Monoclinic BaSiF6 from first principles

BaSiF6 was derived from BaTiF6 (P2/m; itself made from LuF3 by substitution) by replacing Ti by Si.

Method
The geometry is from r2SCAN (VASP, 520 eV cutoff) under symmetry constraints. Single-point runs followed with the hybrid HSE06 (VASP). Values from PBE (VASP) and the machine-learned potential PET-MAD-S 1.6 follow a separate relaxation.

Computing times, on virtual CPUs of a shared server
Method | k-points | One run
r2SCAN (VASP) | 6×8×4 | not given
r2SCAN (GPAW) | 6×8×4 | 2.5 min on 4 CPUs
PBE (VASP) | 6×8×4 | not given
HSE06 (VASP) | 3×4×2 | not given
PET-MAD-S 1.6 | n/a | under 1 s on 1 CPU
One run is the wall time to compute the 8-atom cell from scratch, at fixed geometry with those k-points, plus any analysis of its bands, orbitals and charges, which differs between methods.

A machine-learned potential finds that this structure, once disturbed, distorts and gains at least 747 meV per atom.

Structure
{"space_group": "P2/m (No. 10)", "abc_angstrom": [4.622, 3.454, 7.001], "angles": [90, 100.78, 90], "sites": [["F", "2n", 0.3424, 0.5, 0.0922], ["F", "2m", 0.6533, 0, 0.2295], ["F", "1a", 0, 0, 0], ["F", "1f", 0, 0.5, 0.5], ["Si", "1d", 0.5, 0, 0], ["Ba", "1h", 0.5, 0.5, 0.5]]}

Ba has 8 F at 2.31 to 2.81 Å; Si has 8 F at 1.63 to 2.31 Å.

Properties
Band gap (eV): r2SCAN gives 2.81, HSE06 gives 4.14, PBE gives 1.83
Formation energy (eV/atom): r2SCAN gives −2.917, PBE gives −2.674, PET-MAD-S 1.6 gives −2.934
Volume per atom (Å³): r2SCAN gives 13.73, PBE gives 14.43, PET-MAD-S 1.6 gives 13.69
Harmonic-mean electron mass (m_e): r2SCAN gives 0.554, PBE gives 0.584

In r2SCAN the gap is indirect; the valence edge is mainly F p. TASK in the program GPAW has no result, as it didn't converge within the allowed steps.

Stability
At 0 K, PET-MAD-S 1.6 finds it unstable, with imaginary vibration at the zone centre (down to 508i cm⁻¹).